Relaxed structures: As4P3Cl3

In As4P3Cl3, one P atom in 12 (site 1 of 3) was replaced by S or Sb. All runs used one cell of 40 atoms, in which the atoms and the lattice relaxed.

S substituting for P (site 1 of 3) in As4P3Cl3 (Pc), 1 in 12, relaxed in PBE+D3(BJ) (GPAW):
40
Lattice="7.3034 -0.0352 -0.2609 0.0452 -9.8267 -0.059 0.2388 -0.073 -13.2165" pbc="T T T"
As 7.316 -2.831 -13.177
As 3.695 -2.742 -13.183
As 1.054 -0.39 -13.121
Cl 7.509 -5.798 -12.455
Cl 3.812 -5.744 -12.324
P 5.541 -2.677 -11.577
P 1.795 -2.639 -11.364
P 5.865 -8.5 -11.181
As 5.438 -4.974 -10.796
P 2.195 -8.475 -10.615
As 1.765 -4.938 -10.634
As 4.038 -0.087 -10.22
As 0.288 -9.83 -9.966
S 6.773 -7.922 -9.315
Cl 3.952 -4.215 -9.123
Cl 0.241 -4.265 -8.93
P 3.445 -8.243 -8.786
Cl 1.606 -1.339 -7.568
Cl 5.282 -1.344 -7.405
As 2.818 -9.421 -6.814
As 5.474 -7.263 -6.557
As 1.784 -7.084 -6.496
As 6.457 -9.582 -6.336
Cl 5.73 -4.212 -5.861
Cl 2.035 -4.056 -5.652
P 7.411 -7.289 -5.035
P 3.632 -7.243 -4.934
As 7.288 -4.974 -4.28
As 3.652 -4.926 -4.187
As 5.753 -9.812 -3.943
P 3.972 -1.656 -3.877
P 7.362 -1.778 -3.764
As 2.052 -0.245 -3.492
Cl 5.772 -5.672 -2.613
Cl 2.164 -5.523 -2.444
P 4.972 -2.063 -1.954
P 1.397 -1.635 -1.76
Cl 7.124 -8.49 -1.278
Cl 3.486 -8.554 -1.187
As 4.649 -0.41 -0.264

Sb substituting for P (site 1 of 3) in As4P3Cl3 (Pc), 1 in 12, relaxed in PBE+D3(BJ) (GPAW):
40
Lattice="7.3219 -0.0636 -0.2984 0.0792 -9.9783 -0.1454 0.3102 -0.1953 -13.0874" pbc="T T T"
As 7.374 -3.079 -13.163
As 3.72 -3.055 -13.025
Cl 7.613 -6.067 -12.293
Cl 3.959 -6.05 -12.105
P 5.631 -2.878 -11.48
P 1.979 -2.869 -11.335
P 5.892 -8.97 -11.237
P 2.248 -8.794 -10.736
As 5.587 -5.141 -10.641
As 1.92 -5.136 -10.506
As 4.026 -0.292 -10.12
As 0.324 -0.268 -9.978
Sb 7.056 -8.103 -9.105
Cl 4.081 -4.385 -8.987
P 3.466 -8.491 -8.889
Cl 0.422 -4.278 -8.861
Cl 5.3 -1.387 -7.451
Cl 1.6 -1.364 -7.298
As 6.512 -9.564 -6.852
As 2.886 -9.549 -6.84
As 5.414 -7.271 -6.53
As 1.82 -7.213 -6.434
Cl 5.756 -4.271 -5.813
Cl 2.088 -4.234 -5.641
P 7.38 -7.415 -5.05
P 3.672 -7.369 -4.838
As 7.361 -5.083 -4.306
As 3.694 -5.052 -4.107
P 3.96 -1.737 -4.018
P 0.29 -1.719 -3.848
As 5.817 -0.218 -3.726
As 2.148 -0.203 -3.562
Cl 5.85 -5.779 -2.608
Cl 2.183 -5.676 -2.405
P 5.104 -1.763 -2.122
P 1.442 -1.74 -1.96
Cl 7.121 -8.736 -1.319
Cl 3.424 -8.683 -1.162
As 4.457 -0.493 -0.228
As 0.814 -0.477 -0.053
